Tetragonal Fe3Co4Pt from first principles

The starting structure is that of CoFe (Pm-3m), with 1/4 of the Fe replaced by Pt in one ordered arrangement.

Structure relaxed by LDA in the program VASP. Also run on that structure: r2SCAN (VASP), RPBE (GPAW) and all-electron PBEsol (FLEUR).

Computing times, on virtual CPUs of a shared server
Method | k-points | One run
LDA (VASP) | 9×9×9 | not given
RPBE (GPAW) | 9×9×9 | 5.7 min on 8 CPUs
PBEsol (FLEUR) | 9×9×9 | not given
r2SCAN (VASP) | 9×9×9 | not given
One run is the wall time to compute the 8-atom cell from scratch, at fixed geometry with those k-points, plus any analysis of its bands, orbitals and charges, which differs between methods.

The density of states is a broadened average over interpolated bands, and can be 20% or more from the value at the Fermi level itself. Bulk Fe3Co4Pt was computed with parallel spins. At its relaxed geometry under LDA, the lower of two antiparallel starts ends about 50 meV per magnetic atom higher, and no other order was tried.

data_Fe3Co4Pt
_symmetry_space_group_name_H-M 'I4/mmm'
_symmetry_Int_Tables_number 139
_cell_length_a 3.814
_cell_length_b 3.814
_cell_length_c 12.221
_cell_angle_alpha 90
_cell_angle_beta 90
_cell_angle_gamma 90
loop_
_atom_site_label
_atom_site_fract_x
_atom_site_fract_y
_atom_site_fract_z
Fe1 0 0 0.2494
Fe2 0 0 0.5
Co1 0 0.5 0.1368
Pt1 0 0 0

Method | Formation energy (eV/atom) | Spin moment per atom (μB) | Volume per atom (Å³) | Density of states at E_F (states/eV per atom)
LDA | 0.032 | 1.81 | 11.11 | 0.92
r2SCAN | n/a | 1.99 | n/a | 0.46
RPBE | n/a | 1.88 | n/a | 0.61
PBEsol | n/a | 1.87 | n/a | 0.68

It has no band gap in LDA, and the states at the Fermi level are mainly Co d and Fe d. The machine-learned potential SevenNet-l3i5 has no result, as it relaxes the parent to another structure.

In LDA it is unstable against its elements.